Relaxed structures: InAl3O6

In InAl3O6, one Al atom in 12 (site 1 of 3) was replaced by Si or Zn. All runs used one cell of 40 atoms, in which the atoms and the lattice relaxed.

Si substituting for Al (site 1 of 3) in InAl3O6 (R3), 1 in 12, relaxed in PBE (VASP):
{"group": "R3", "cell": {"a": 10.018, "c": 13.493}, "sites": [["Al", "3a", 0, 0, 0.144], ["Al", "3a", 0, 0, 0.3493], ["Al", "9b", 0.0016, 0.5034, 0.3492], ["Al", "9b", 0.1665, 0.3355, 0.9851], ["Al", "9b", 0.1686, 0.3399, 0.4748], ["In", "3a", 0, 0, 0.887], ["In", "9b", 0.1658, 0.8309, 0.2011], ["O", "9b", 0.0089, 0.1705, 0.074], ["O", "9b", 0.013, 0.6713, 0.077], ["O", "9b", 0.0292, 0.8652, 0.5929], ["O", "9b", 0.0392, 0.3582, 0.5815], ["O", "9b", 0.1301, 0.6801, 0.5821], ["O", "9b", 0.1542, 0.1281, 0.2497], ["O", "9b", 0.1542, 0.0032, 0.7426], ["O", "9b", 0.1584, 0.4905, 0.0764], ["Si", "3a", 0, 0, 0.6607]]}

Zn substituting for Al (site 1 of 3) in InAl3O6 (R3), 1 in 12, spin-polarized, relaxed in PBE (VASP):
{"group": "R3", "cell": {"a": 10.072, "c": 13.52}, "sites": [["Al", "3a", 0, 0, 0.1448], ["Al", "3a", 0, 0, 0.3508], ["Al", "9b", 0.0003, 0.5014, 0.6528], ["Al", "9b", 0.0023, 0.5024, 0.1438], ["Al", "9b", 0.1675, 0.3367, 0.6841], ["In", "3a", 0, 0, 0.8592], ["In", "9b", 0.0027, 0.4999, 0.8664], ["O", "9b", 0.009, 0.6714, 0.0762], ["O", "9b", 0.0116, 0.171, 0.0781], ["O", "9b", 0.034, 0.3567, 0.5871], ["O", "9b", 0.0389, 0.8458, 0.5814], ["O", "9b", 0.1462, 0.6776, 0.585], ["O", "9b", 0.1546, 0.1303, 0.2516], ["O", "9b", 0.1635, 0.4907, 0.0783], ["O", "9b", 0.1654, 0.4963, 0.4149], ["Zn", "3a", 0, 0, 0.6461]]}
